Relaxed structures: SrPdRhGe2

One point defect at a time was put into SrPdRhGe2: Ge-on-Rh antisite; Ge-on-Pd antisite; N interstitial. The perfect cell has 30 atoms. Its lattice was held, and the atoms relaxed.

A neutral Ge-on-Rh antisite in SrPdRhGe2 (P4/nmm), 30-atom cell, relaxed in r2SCAN:
{"group": "C222", "cell": {"a": 6.016, "b": 18.048, "c": 10.624}, "sites": [["Ge", "2a", 0, 0, 0], ["Ge", "2c", 0, 0.5, 0.5], ["Ge", "2d", 0, 0, 0.5], ["Ge", "4h", 0, 0.1647, 0.5], ["Ge", "4h", 0, 0.335, 0.5], ["Ge", "4k", 0.25, 0.25, 0.8778], ["Ge", "8l", 0.2435, 0.4131, 0.1234], ["Pd", "4k", 0.25, 0.25, 0.6299], ["Pd", "8l", 0.248, 0.4172, 0.3656], ["Rh", "2b", 0, 0.5, 0], ["Rh", "4g", 0, 0.1706, 0], ["Rh", "4g", 0, 0.3336, 0], ["Sr", "4k", 0.25, 0.25, 0.2541], ["Sr", "8l", 0.2463, 0.0832, 0.7508]]}

A neutral Ge-on-Rh antisite in SrPdRhGe2 (P4/nmm), 30-atom cell, relaxed in PBEsol:
{"group": "C222", "cell": {"a": 5.968, "b": 17.904, "c": 10.554}, "sites": [["Ge", "2a", 0, 0, 0], ["Ge", "2c", 0, 0.5, 0.5], ["Ge", "2d", 0, 0, 0.5], ["Ge", "4h", 0, 0.1651, 0.5], ["Ge", "4h", 0, 0.3345, 0.5], ["Ge", "4k", 0.25, 0.25, 0.876], ["Ge", "8l", 0.2427, 0.413, 0.1254], ["Pd", "4k", 0.25, 0.25, 0.6317], ["Pd", "8l", 0.2481, 0.417, 0.3654], ["Rh", "2b", 0, 0.5, 0], ["Rh", "4g", 0, 0.1702, 0], ["Rh", "4g", 0, 0.3334, 0], ["Sr", "4k", 0.25, 0.25, 0.2534], ["Sr", "8l", 0.2461, 0.0832, 0.751]]}

A neutral Ge-on-Pd antisite in SrPdRhGe2 (P4/nmm), 30-atom cell, relaxed in r2SCAN:
{"group": "Cmm2", "cell": {"a": 6.016, "b": 18.048, "c": 10.624}, "sites": [["Ge", "2a", 0, 0, 0.6287], ["Ge", "2a", 0, 0, 0.8917], ["Ge", "2b", 0, 0.5, 0.1214], ["Ge", "4c", 0.25, 0.25, 0.5014], ["Ge", "4e", 0, 0.1668, 0.1201], ["Ge", "4e", 0, 0.3331, 0.8792], ["Ge", "8f", 0.2451, 0.4135, 0.4961], ["Pd", "2b", 0, 0.5, 0.3701], ["Pd", "4e", 0, 0.1666, 0.3656], ["Pd", "4e", 0, 0.3334, 0.6369], ["Rh", "4c", 0.25, 0.25, 0.9999], ["Rh", "8f", 0.248, 0.4159, 0.0004], ["Sr", "2a", 0, 0, 0.2508], ["Sr", "2b", 0, 0.5, 0.7492], ["Sr", "4e", 0, 0.1671, 0.75], ["Sr", "4e", 0, 0.332, 0.248]]}

A neutral Ge-on-Pd antisite in SrPdRhGe2 (P4/nmm), 30-atom cell, relaxed in PBEsol:
{"group": "Cmm2", "cell": {"a": 5.968, "b": 17.904, "c": 10.554}, "sites": [["Ge", "2a", 0, 0, 0.6325], ["Ge", "2a", 0, 0, 0.89], ["Ge", "2b", 0, 0.5, 0.1231], ["Ge", "4c", 0.25, 0.25, 0.5011], ["Ge", "4e", 0, 0.1668, 0.1216], ["Ge", "4e", 0, 0.333, 0.8776], ["Ge", "8f", 0.2457, 0.4138, 0.4962], ["Pd", "2b", 0, 0.5, 0.3687], ["Pd", "4e", 0, 0.1666, 0.3648], ["Pd", "4e", 0, 0.3334, 0.6369], ["Rh", "4c", 0.25, 0.25, 0.9999], ["Rh", "8f", 0.2477, 0.4158, 0.0004], ["Sr", "2a", 0, 0, 0.2497], ["Sr", "2b", 0, 0.5, 0.75], ["Sr", "4e", 0, 0.1672, 0.7504], ["Sr", "4e", 0, 0.332, 0.2475]]}

A neutral N interstitial in SrPdRhGe2 (P4/nmm), 30-atom cell, relaxed in r2SCAN:
31
Lattice="4.254 4.254 0 -8.5079 4.254 0 0 0 10.6242" pbc="T T T"
Rh -0.022 0.025 0.045
Rh -2.146 2.174 0.047
Rh 2.105 2.152 0.041
Rh -4.268 4.277 0.034
Rh -0.03 4.281 0.034
Rh -2.152 6.384 0.047
Ge -4.276 2.152 1.284
Ge -0.019 2.161 1.304
Ge -4.279 6.397 1.304
Sr -6.413 4.262 2.646
Sr 2.115 4.296 2.646
Sr -2.149 4.279 2.699
Pd -4.276 2.152 3.836
Pd -0.078 2.196 3.916
Pd -4.22 6.362 3.916
Ge 2.105 2.152 5.065
Ge -0.022 0.025 5.285
Ge -4.272 4.201 5.34
Ge -0.026 4.357 5.34
Ge -2.192 2.124 5.358
Ge -2.106 6.435 5.358
Pd -2.149 4.279 6.745
Pd -6.412 4.225 6.779
Pd 2.114 4.333 6.779
N 2.105 2.152 6.864
Sr -4.276 2.152 8.02
Sr -0.044 2.165 8.019
Sr -4.254 6.393 8.019
Ge -6.401 4.255 9.433
Ge -2.149 4.279 9.376
Ge 2.103 4.303 9.433

A neutral N interstitial in SrPdRhGe2 (P4/nmm), 30-atom cell, relaxed in PBEsol:
31
Lattice="4.22 4.22 0 -8.4401 4.22 0 0 0 10.5538" pbc="T T T"
Rh -0.022 0.025 0.041
Rh 2.088 2.135 0.039
Rh -2.132 2.156 0.045
Rh -4.232 4.24 0.032
Rh -0.031 4.25 0.032
Rh -2.132 6.334 0.045
Ge -4.242 2.135 1.298
Ge -0.02 2.143 1.306
Ge -4.243 6.347 1.306
Sr -6.358 4.228 2.619
Sr 2.094 4.262 2.619
Sr -2.132 4.245 2.677
Pd -4.242 2.135 3.827
Pd -0.085 2.169 3.869
Pd -4.178 6.321 3.869
Ge 2.088 2.135 5.016
Ge -0.022 0.025 5.256
Ge -2.165 2.104 5.332
Ge -4.239 4.19 5.304
Ge -0.025 4.3 5.304
Ge -2.099 6.386 5.332
Pd -6.36 4.209 6.747
Pd -2.132 4.245 6.71
Pd 2.096 4.281 6.747
N 2.088 2.135 6.831
Sr -4.242 2.135 7.962
Sr -0.051 2.145 7.981
Sr -4.213 6.345 7.981
Ge -6.348 4.224 9.347
Ge -2.132 4.245 9.293
Ge 2.084 4.266 9.347
